Relaxed structures: Ta2AsP

Films of Ta2AsP with (010) faces were cut to different thicknesses. Each has the bulk's composition, and bare surfaces. Indices refer to the conventional cell of the ordered crystal (Imm2). On the tetragonal axes of the simpler crystal in which P and As aren't told apart, (010) is of the type {100}. The in-plane lattice was held at the bulk's, and all atoms relaxed.

The (010) surface of Ta2AsP (Imm2), 8.6 Å film, relaxed in PBE (VASP):
20
Lattice="3.3795 0 0 0 11.5948 0 0 0 19.8405" pbc="T T F"
As 0 7.7 6.369
P 1.69 4.608 6.539
Ta 1.69 0.239 6.614
Ta 0 2.766 6.576
Ta 0 5.756 8.1
P 0 10.669 8.129
Ta 1.69 8.723 8.15
As 1.69 1.971 8.359
Ta 0 3.117 9.92
P 1.69 4.975 9.92
As 0 7.74 9.92
Ta 1.69 11.47 9.92
As 1.69 1.971 11.482
Ta 0 5.756 11.74
Ta 1.69 8.723 11.69
P 0 10.669 11.712
Ta 1.69 0.239 13.226
Ta 0 2.766 13.264
P 1.69 4.608 13.301
As 0 7.7 13.472
